Monoclinic Nb5VN3 from first principles

The starting structure is that of Nb2N (P-31m), with 1/6 of the Nb replaced by V in one ordered arrangement.

The geometry is from PBE (Quantum ESPRESSO, 40 Ry cutoff) under symmetry constraints. Values from the machine-learned potential PET-OMat-S follow a separate relaxation.

Computing times, on virtual CPUs of a shared server
Method | k-points | One run
PBE (Quantum ESPRESSO) | 7×7×6 | 90 s on 8 CPUs
PET-OMat-S | n/a | under 1 s on 1 CPU
One run is the wall time to compute the 9-atom cell from scratch, at fixed geometry with those k-points, plus any analysis of its bands, orbitals and charges, which differs between methods.

The density of states is a broadened average over interpolated bands, and can be 20% or more from the value at the Fermi level itself.

Formation energy (eV/atom): PBE gives −0.934, PET-OMat-S gives −0.879
Volume per atom (Å³): PBE gives 13.07, PET-OMat-S gives 13.31
Bulk modulus (GPa): PET-OMat-S gives 237
Density of states at E_F (states/eV per atom): PBE gives 0.46

It has no band gap in PBE, and the states at the Fermi level are mainly Nb d and V d.

At 0 K, PET-OMat-S finds no imaginary vibration in a supercell of 72 atoms.

data_Nb5VN3
_symmetry_space_group_name_H-M 'Cm'
_symmetry_Int_Tables_number 8
_cell_length_a 5.236
_cell_length_b 9.119
_cell_length_c 4.928
_cell_angle_alpha 90
_cell_angle_beta 91.42
_cell_angle_gamma 90
loop_
_atom_site_label
_atom_site_fract_x
_atom_site_fract_y
_atom_site_fract_z
N1 0.4954 0.164 0.4919
N2 0.0097 0 0.0103
V1 0.3311 0 0.2547
Nb1 0.3303 0.3334 0.2474
Nb2 0.6655 0 0.7499
Nb3 0.1711 0.165 0.7532